Relaxed structures: Hf2CSb

In Hf2CSb, one Sb atom in 7 was replaced by Si or Ge. All runs used one cell of 28 atoms, in which the atoms and the lattice relaxed.

Hf2CSb (R-3m), relaxed in MS1 (VASP):
{"group": "R-3m", "cell": {"a": 3.387, "c": 20.904}, "sites": [["C", "3a", 0, 0, 0], ["Hf", "6c", 0, 0, 0.2775], ["Sb", "3b", 0, 0, 0.5]]}

Si substituting for Sb in Hf2CSb (R-3m), 1 in 7, relaxed in r2SCAN (our DFT code):
{"group": "R-3", "cell": {"a": 9.019, "c": 20.676}, "sites": [["C", "3b", 0, 0, 0.5], ["C", "18f", 0.0465, 0.8079, 0.1674], ["Hf", "6c", 0, 0, 0.2245], ["Hf", "18f", 0.0464, 0.8133, 0.8903], ["Hf", "18f", 0.0484, 0.81, 0.4434], ["Sb", "18f", 0.0534, 0.808, 0.6666], ["Si", "3a", 0, 0, 0]]}

Si substituting for Sb in Hf2CSb (R-3m), 1 in 7, relaxed in PBEsol (our DFT code):
{"group": "R-3", "cell": {"a": 8.88, "c": 20.817}, "sites": [["C", "3b", 0, 0, 0.5], ["C", "18f", 0.0466, 0.8082, 0.1673], ["Hf", "6c", 0, 0, 0.2243], ["Hf", "18f", 0.0465, 0.813, 0.8902], ["Hf", "18f", 0.0482, 0.8099, 0.4436], ["Sb", "18f", 0.0529, 0.8074, 0.6666], ["Si", "3a", 0, 0, 0]]}

Si substituting for Sb in Hf2CSb (R-3m), 1 in 7, relaxed in MS1 (VASP):
{"group": "R-3", "cell": {"a": 8.898, "c": 20.892}, "sites": [["C", "3b", 0, 0, 0.5], ["C", "18f", 0.0466, 0.8083, 0.1672], ["Hf", "6c", 0, 0, 0.2239], ["Hf", "18f", 0.0466, 0.8128, 0.8898], ["Hf", "18f", 0.0483, 0.81, 0.4439], ["Sb", "18f", 0.053, 0.8078, 0.6666], ["Si", "3a", 0, 0, 0]]}

Si substituting for Sb in Hf2CSb (R-3m), 1 in 7, relaxed in HSE06 (our DFT code):
{"group": "R-3", "cell": {"a": 8.993, "c": 20.745}, "sites": [["C", "3b", 0, 0, 0.5], ["C", "18f", 0.0466, 0.8081, 0.1674], ["Hf", "6c", 0, 0, 0.2246], ["Hf", "18f", 0.0463, 0.8128, 0.8901], ["Hf", "18f", 0.0483, 0.81, 0.4434], ["Sb", "18f", 0.0544, 0.8079, 0.6667], ["Si", "3a", 0, 0, 0]]}

Ge substituting for Sb in Hf2CSb (R-3m), 1 in 7, relaxed in r2SCAN (our DFT code):
{"group": "R-3", "cell": {"a": 9.026, "c": 20.701}, "sites": [["C", "3a", 0, 0, 0], ["C", "18f", 0.0467, 0.2385, 0.6673], ["Ge", "3b", 0, 0, 0.5], ["Hf", "6c", 0, 0, 0.2758], ["Hf", "18f", 0.0465, 0.2343, 0.39], ["Hf", "18f", 0.048, 0.2383, 0.9434], ["Sb", "18f", 0.0528, 0.2442, 0.1667]]}

Ge substituting for Sb in Hf2CSb (R-3m), 1 in 7, relaxed in PBEsol (our DFT code):
{"group": "R-3", "cell": {"a": 8.891, "c": 20.829}, "sites": [["C", "3b", 0, 0, 0.5], ["C", "18f", 0.0468, 0.8084, 0.1673], ["Ge", "3a", 0, 0, 0], ["Hf", "6c", 0, 0, 0.224], ["Hf", "18f", 0.0466, 0.812, 0.8899], ["Hf", "18f", 0.0479, 0.8098, 0.4436], ["Sb", "18f", 0.052, 0.8082, 0.6666]]}

Ge substituting for Sb in Hf2CSb (R-3m), 1 in 7, relaxed in MS1 (VASP):
{"group": "R-3", "cell": {"a": 8.907, "c": 20.91}, "sites": [["C", "3b", 0, 0, 0.5], ["C", "18f", 0.0468, 0.8084, 0.1672], ["Ge", "3a", 0, 0, 0], ["Hf", "6c", 0, 0, 0.2236], ["Hf", "18f", 0.0466, 0.812, 0.8896], ["Hf", "18f", 0.048, 0.8098, 0.444], ["Sb", "18f", 0.0521, 0.8086, 0.6666]]}

Ge substituting for Sb in Hf2CSb (R-3m), 1 in 7, relaxed in HSE06 (our DFT code):
{"group": "R-3", "cell": {"a": 9.001, "c": 20.776}, "sites": [["C", "3b", 0, 0, 0.5], ["C", "18f", 0.0468, 0.8083, 0.1673], ["Ge", "3a", 0, 0, 0], ["Hf", "6c", 0, 0, 0.2242], ["Hf", "18f", 0.0464, 0.8116, 0.8898], ["Hf", "18f", 0.0479, 0.8098, 0.4435], ["Sb", "18f", 0.0536, 0.8089, 0.6667]]}
